Relaxed structures: ErPdSb

In ErPdSb, one Pd atom in 8 was replaced by Co, Ir or Au. All runs used one cell of 24 atoms, in which the atoms and the lattice relaxed.

Co substituting for Pd in ErPdSb (F-43m), 1 in 8, spin-polarized, relaxed in PBEsol:
{"group": "F-43m", "cell": {"a": 12.966}, "sites": [["Co", "4d", 0.25, 0.25, 0.75], ["Er", "16e", 0.1244, 0.1244, 0.1244], ["Er", "16e", 0.1265, 0.1265, 0.6265], ["Pd", "4c", 0.25, 0.25, 0.25], ["Pd", "24f", 0, 0, 0.2506], ["Sb", "16e", 0.1251, 0.1251, 0.3749], ["Sb", "16e", 0.1293, 0.1293, 0.8707]]}

Ir substituting for Pd in ErPdSb (F-43m), 1 in 8, spin-polarized, relaxed in PBEsol:
{"group": "F-43m", "cell": {"a": 13.008}, "sites": [["Er", "16e", 0.1244, 0.1244, 0.6244], ["Er", "16e", 0.125, 0.125, 0.125], ["Ir", "4d", 0.25, 0.25, 0.75], ["Pd", "4c", 0.25, 0.25, 0.25], ["Pd", "24f", 0, 0, 0.2489], ["Sb", "16e", 0.1254, 0.1254, 0.3746], ["Sb", "16e", 0.1272, 0.1272, 0.8728]]}

Ir substituting for Pd in ErPdSb (F-43m), 1 in 8, spin-polarized, relaxed in r2SCAN:
{"group": "F-43m", "cell": {"a": 13.061}, "sites": [["Er", "16e", 0.1249, 0.1249, 0.1249], ["Er", "16e", 0.1253, 0.1253, 0.6253], ["Ir", "4d", 0.25, 0.25, 0.75], ["Pd", "4c", 0.25, 0.25, 0.25], ["Pd", "24f", 0, 0, 0.2485], ["Sb", "16e", 0.1251, 0.1251, 0.3749], ["Sb", "16e", 0.1269, 0.1269, 0.8731]]}

Au substituting for Pd in ErPdSb (F-43m), 1 in 8, spin-polarized, relaxed in PBEsol:
{"group": "F-43m", "cell": {"a": 13.062}, "sites": [["Au", "4d", 0.25, 0.25, 0.75], ["Er", "16e", 0.1232, 0.1232, 0.6232], ["Er", "16e", 0.1258, 0.1258, 0.1258], ["Pd", "4c", 0.25, 0.25, 0.25], ["Pd", "24f", 0, 0, 0.2497], ["Sb", "16e", 0.1227, 0.1227, 0.8773], ["Sb", "16e", 0.1251, 0.1251, 0.3749]]}

Au substituting for Pd in ErPdSb (F-43m), 1 in 8, spin-polarized, relaxed in r2SCAN:
{"group": "F-43m", "cell": {"a": 13.14}, "sites": [["Au", "4d", 0.25, 0.25, 0.75], ["Er", "16e", 0.123, 0.123, 0.623], ["Er", "16e", 0.126, 0.126, 0.126], ["Pd", "4c", 0.25, 0.25, 0.25], ["Pd", "24f", 0, 0, 0.2499], ["Sb", "16e", 0.1227, 0.1227, 0.8773], ["Sb", "16e", 0.1251, 0.1251, 0.3749]]}
